Relaxed structures: Ba4Sn3Ge9

A uniaxial stress strained Ba4Sn3Ge9 along [001]. Positive strain is tensile. Indices refer to the conventional cell of the ordered crystal (Cm). On the tetragonal axes of the simpler crystal in which Ge and Sn aren't told apart, [001] is of the type <111>. The atoms and the rest of the lattice relaxed, so that the only stress is the imposed one.

Ba4Sn3Ge9 (Cm), relaxed in HSE06:
{"group": "Cm", "cell": {"a": 11.499, "b": 11.325, "c": 8.583, "beta": 130.85}, "sites": [["Ba", "2a", 0.1592, 0, 0.3266], ["Ba", "2a", 0.3366, 0.5, 0.6628], ["Ba", "4b", 0.4962, 0.2502, 0.4933], ["Ge", "2a", 0.1045, 0.5, 0.805], ["Ge", "2a", 0.195, 0, 0.7741], ["Ge", "2a", 0.2615, 0.5, 0.1983], ["Ge", "4b", 0.1247, 0.3211, 0.2294], ["Ge", "4b", 0.1687, 0.1739, 0.993], ["Ge", "4b", 0.3196, 0.3337, 0.9933], ["Sn", "2a", 0.4292, 0, 0.1915], ["Sn", "4b", 0.3979, 0.1793, 0.8118]]}

Ba4Sn3Ge9 (Cm), -1.6% uniaxial strain along [001], relaxed in r2SCAN:
{"group": "Cm", "cell": {"a": 11.497, "b": 11.398, "c": 8.466, "beta": 130.21}, "sites": [["Ba", "2a", 0.1569, 0, 0.3246], ["Ba", "2a", 0.3393, 0.5, 0.6642], ["Ba", "4b", 0.496, 0.2516, 0.4922], ["Ge", "2a", 0.1056, 0.5, 0.8043], ["Ge", "2a", 0.1985, 0, 0.777], ["Ge", "2a", 0.2639, 0.5, 0.1991], ["Ge", "4b", 0.1249, 0.3245, 0.2295], ["Ge", "4b", 0.1688, 0.1757, 0.9952], ["Ge", "4b", 0.3164, 0.3344, 0.9898], ["Sn", "2a", 0.4276, 0, 0.1941], ["Sn", "4b", 0.398, 0.1803, 0.8115]]}

Ba4Sn3Ge9 (Cm), -1.6% uniaxial strain along [001], relaxed in PBEsol:
{"group": "Cm", "cell": {"a": 11.213, "b": 11.202, "c": 8.343, "beta": 130.25}, "sites": [["Ba", "2a", 0.1615, 0, 0.3293], ["Ba", "2a", 0.3362, 0.5, 0.6634], ["Ba", "4b", 0.4979, 0.2529, 0.4963], ["Ge", "2a", 0.0906, 0.5, 0.787], ["Ge", "2a", 0.1923, 0, 0.7708], ["Ge", "2a", 0.2658, 0.5, 0.195], ["Ge", "4b", 0.1217, 0.3153, 0.2307], ["Ge", "4b", 0.1702, 0.1722, 0.0001], ["Ge", "4b", 0.325, 0.3345, 0.9983], ["Sn", "2a", 0.4289, 0, 0.2005], ["Sn", "4b", 0.3975, 0.1738, 0.8015]]}

Ba4Sn3Ge9 (Cm), -1.6% uniaxial strain along [001], relaxed in HSE06:
{"group": "Cm", "cell": {"a": 11.456, "b": 11.364, "c": 8.446, "beta": 130.24}, "sites": [["Ba", "2a", 0.158, 0, 0.3255], ["Ba", "2a", 0.3386, 0.5, 0.6638], ["Ba", "4b", 0.4962, 0.2512, 0.493], ["Ge", "2a", 0.105, 0.5, 0.803], ["Ge", "2a", 0.196, 0, 0.7737], ["Ge", "2a", 0.2615, 0.5, 0.1986], ["Ge", "4b", 0.1252, 0.3218, 0.2313], ["Ge", "4b", 0.1684, 0.1755, 0.9949], ["Ge", "4b", 0.3186, 0.3341, 0.9914], ["Sn", "2a", 0.4287, 0, 0.1923], ["Sn", "4b", 0.3976, 0.1787, 0.811]]}

Ba4Sn3Ge9 (Cm), -0.8% uniaxial strain along [001], relaxed in r2SCAN:
{"group": "Cm", "cell": {"a": 11.515, "b": 11.377, "c": 8.535, "beta": 130.52}, "sites": [["Ba", "2a", 0.1574, 0, 0.3251], ["Ba", "2a", 0.3382, 0.5, 0.6636], ["Ba", "4b", 0.4959, 0.2511, 0.4925], ["Ge", "2a", 0.1055, 0.5, 0.8055], ["Ge", "2a", 0.198, 0, 0.7772], ["Ge", "2a", 0.2639, 0.5, 0.1991], ["Ge", "4b", 0.1245, 0.3241, 0.2285], ["Ge", "4b", 0.169, 0.1748, 0.9942], ["Ge", "4b", 0.317, 0.3341, 0.9909], ["Sn", "2a", 0.4279, 0, 0.1938], ["Sn", "4b", 0.3982, 0.1807, 0.8118]]}

Ba4Sn3Ge9 (Cm), -0.8% uniaxial strain along [001], relaxed in PBEsol:
{"group": "Cm", "cell": {"a": 11.233, "b": 11.18, "c": 8.411, "beta": 130.52}, "sites": [["Ba", "2a", 0.1624, 0, 0.33], ["Ba", "2a", 0.3353, 0.5, 0.6632], ["Ba", "4b", 0.4979, 0.2523, 0.4965], ["Ge", "2a", 0.0906, 0.5, 0.7883], ["Ge", "2a", 0.1918, 0, 0.7705], ["Ge", "2a", 0.2664, 0.5, 0.195], ["Ge", "4b", 0.1214, 0.3149, 0.2296], ["Ge", "4b", 0.17, 0.1717, 0.9994], ["Ge", "4b", 0.3256, 0.3343, 0.9995], ["Sn", "2a", 0.4288, 0, 0.1994], ["Sn", "4b", 0.3975, 0.1739, 0.8018]]}

Ba4Sn3Ge9 (Cm), -0.8% uniaxial strain along [001], relaxed in HSE06:
{"group": "Cm", "cell": {"a": 11.477, "b": 11.344, "c": 8.515, "beta": 130.55}, "sites": [["Ba", "2a", 0.1586, 0, 0.3261], ["Ba", "2a", 0.3376, 0.5, 0.6633], ["Ba", "4b", 0.4962, 0.2507, 0.4932], ["Ge", "2a", 0.1048, 0.5, 0.8041], ["Ge", "2a", 0.1955, 0, 0.7738], ["Ge", "2a", 0.2614, 0.5, 0.1985], ["Ge", "4b", 0.1249, 0.3214, 0.2303], ["Ge", "4b", 0.1685, 0.1747, 0.994], ["Ge", "4b", 0.3192, 0.3338, 0.9925], ["Sn", "2a", 0.4289, 0, 0.1918], ["Sn", "4b", 0.3977, 0.179, 0.8113]]}

Ba4Sn3Ge9 (Cm), +0.8% uniaxial strain along [001], relaxed in r2SCAN:
{"group": "Cm", "cell": {"a": 11.559, "b": 11.34, "c": 8.672, "beta": 131.14}, "sites": [["Ba", "2a", 0.1639, 0, 0.3372], ["Ba", "2a", 0.3414, 0.5, 0.674], ["Ba", "4b", 0.0042, 0.2496, 0.5073], ["Ge", "2a", 0.236, 0, 0.8015], ["Ge", "2a", 0.3032, 0.5, 0.2218], ["Ge", "2a", 0.3953, 0, 0.193], ["Ge", "4b", 0.1822, 0.1662, 0.0076], ["Ge", "4b", 0.3307, 0.3268, 0.0081], ["Ge", "4b", 0.376, 0.1763, 0.773], ["Sn", "2a", 0.0715, 0.5, 0.8063], ["Sn", "4b", 0.1013, 0.3186, 0.1871]]}

Ba4Sn3Ge9 (Cm), +0.8% uniaxial strain along [001], relaxed in PBEsol:
{"group": "Cm", "cell": {"a": 11.277, "b": 11.14, "c": 8.546, "beta": 131.08}, "sites": [["Ba", "2a", 0.1661, 0, 0.3367], ["Ba", "2a", 0.336, 0.5, 0.6693], ["Ba", "4b", 0.0023, 0.2488, 0.5033], ["Ge", "2a", 0.2324, 0, 0.8053], ["Ge", "2a", 0.3093, 0.5, 0.2295], ["Ge", "2a", 0.4099, 0, 0.2098], ["Ge", "4b", 0.1736, 0.166, 0.9986], ["Ge", "4b", 0.3303, 0.3292, 0.0019], ["Ge", "4b", 0.3791, 0.1855, 0.7722], ["Sn", "2a", 0.071, 0.5, 0.8023], ["Sn", "4b", 0.1024, 0.3259, 0.1976]]}

Ba4Sn3Ge9 (Cm), +0.8% uniaxial strain along [001], relaxed in HSE06:
{"group": "Cm", "cell": {"a": 11.522, "b": 11.307, "c": 8.652, "beta": 131.15}, "sites": [["Ba", "2a", 0.1645, 0, 0.3376], ["Ba", "2a", 0.3403, 0.5, 0.673], ["Ba", "4b", 0.0038, 0.2501, 0.5066], ["Ge", "2a", 0.2381, 0, 0.802], ["Ge", "2a", 0.3056, 0.5, 0.2252], ["Ge", "2a", 0.3963, 0, 0.1947], ["Ge", "4b", 0.1801, 0.1664, 0.0059], ["Ge", "4b", 0.3311, 0.3269, 0.0081], ["Ge", "4b", 0.3755, 0.1791, 0.7714], ["Sn", "2a", 0.0705, 0.5, 0.8084], ["Sn", "4b", 0.1018, 0.3204, 0.1876]]}

Ba4Sn3Ge9 (Cm), +1.6% uniaxial strain along [001], relaxed in r2SCAN:
{"group": "Cm", "cell": {"a": 11.584, "b": 11.324, "c": 8.741, "beta": 131.45}, "sites": [["Ba", "2a", 0.1648, 0, 0.3374], ["Ba", "2a", 0.341, 0.5, 0.6739], ["Ba", "4b", 0.0044, 0.2498, 0.5074], ["Ge", "2a", 0.2357, 0, 0.8018], ["Ge", "2a", 0.3039, 0.5, 0.2209], ["Ge", "2a", 0.3959, 0, 0.1925], ["Ge", "4b", 0.182, 0.1662, 0.0071], ["Ge", "4b", 0.3305, 0.3275, 0.0093], ["Ge", "4b", 0.3761, 0.1761, 0.7737], ["Sn", "2a", 0.0709, 0.5, 0.8059], ["Sn", "4b", 0.101, 0.3183, 0.1863]]}

Ba4Sn3Ge9 (Cm), +1.6% uniaxial strain along [001], relaxed in PBEsol:
{"group": "Cm", "cell": {"a": 11.3, "b": 11.122, "c": 8.56, "beta": 130.94}, "sites": [["Ba", "2a", 0.1662, 0, 0.3309], ["Ba", "2a", 0.3303, 0.5, 0.6636], ["Ba", "4b", 0.4992, 0.2493, 0.4968], ["Ge", "2a", 0.0806, 0.5, 0.7707], ["Ge", "2a", 0.2011, 0, 0.7909], ["Ge", "2a", 0.4262, 0, 0.1943], ["Ge", "4b", 0.1061, 0.3144, 0.2269], ["Ge", "4b", 0.1755, 0.1661, 0.0022], ["Ge", "4b", 0.3278, 0.3295, 0.9975], ["Sn", "2a", 0.268, 0.5, 0.1971], ["Sn", "4b", 0.4052, 0.174, 0.8029]]}

Ba4Sn3Ge9 (Cm), +1.6% uniaxial strain along [001], relaxed in HSE06:
{"group": "Cm", "cell": {"a": 11.547, "b": 11.291, "c": 8.721, "beta": 131.44}, "sites": [["Ba", "2a", 0.1653, 0, 0.3378], ["Ba", "2a", 0.3398, 0.5, 0.6728], ["Ba", "4b", 0.0039, 0.2503, 0.5066], ["Ge", "2a", 0.2378, 0, 0.8023], ["Ge", "2a", 0.3061, 0.5, 0.2244], ["Ge", "2a", 0.397, 0, 0.1943], ["Ge", "4b", 0.1799, 0.1664, 0.0054], ["Ge", "4b", 0.331, 0.3276, 0.0091], ["Ge", "4b", 0.3757, 0.179, 0.7722], ["Sn", "2a", 0.0701, 0.5, 0.8082], ["Sn", "4b", 0.1014, 0.3201, 0.1869]]}

Ba4Sn3Ge9 (Cm), +1.6% uniaxial strain along [001], other dimensions held, relaxed in r2SCAN:
{"group": "Cm", "cell": {"a": 11.615, "b": 11.357, "c": 8.741, "beta": 131.27}, "sites": [["Ba", "2a", 0.1643, 0, 0.3374], ["Ba", "2a", 0.3421, 0.5, 0.6749], ["Ba", "4b", 0.0045, 0.2497, 0.5076], ["Ge", "2a", 0.2361, 0, 0.8016], ["Ge", "2a", 0.3031, 0.5, 0.2203], ["Ge", "2a", 0.3939, 0, 0.1909], ["Ge", "4b", 0.1826, 0.1663, 0.0079], ["Ge", "4b", 0.3307, 0.327, 0.0095], ["Ge", "4b", 0.3759, 0.1754, 0.7737], ["Sn", "2a", 0.0712, 0.5, 0.8066], ["Sn", "4b", 0.1009, 0.3179, 0.1854]]}

Ba4Sn3Ge9 (Cm), +1.6% uniaxial strain along [001], other dimensions held, relaxed in PBEsol:
{"group": "Cm", "cell": {"a": 11.332, "b": 11.159, "c": 8.596, "beta": 131.11}, "sites": [["Ba", "2a", 0.1664, 0, 0.3304], ["Ba", "2a", 0.3299, 0.5, 0.6636], ["Ba", "4b", 0.4991, 0.2492, 0.4967], ["Ge", "2a", 0.0805, 0.5, 0.7712], ["Ge", "2a", 0.2009, 0, 0.7916], ["Ge", "2a", 0.4267, 0, 0.1943], ["Ge", "4b", 0.106, 0.3148, 0.2269], ["Ge", "4b", 0.1754, 0.1661, 0.0015], ["Ge", "4b", 0.3277, 0.3293, 0.9975], ["Sn", "2a", 0.2678, 0.5, 0.1968], ["Sn", "4b", 0.4057, 0.1742, 0.8035]]}

Ba4Sn3Ge9 (Cm), +1.6% uniaxial strain along [001], other dimensions held, relaxed in HSE06:
{"group": "Cm", "cell": {"a": 11.578, "b": 11.324, "c": 8.721, "beta": 131.3}, "sites": [["Ba", "2a", 0.1649, 0, 0.3379], ["Ba", "2a", 0.341, 0.5, 0.6737], ["Ba", "4b", 0.0041, 0.2504, 0.5069], ["Ge", "2a", 0.2384, 0, 0.802], ["Ge", "2a", 0.3056, 0.5, 0.2241], ["Ge", "2a", 0.3951, 0, 0.1923], ["Ge", "4b", 0.1805, 0.1666, 0.0062], ["Ge", "4b", 0.3311, 0.3272, 0.0094], ["Ge", "4b", 0.3753, 0.1783, 0.772], ["Sn", "2a", 0.07, 0.5, 0.8091], ["Sn", "4b", 0.1015, 0.3195, 0.186]]}
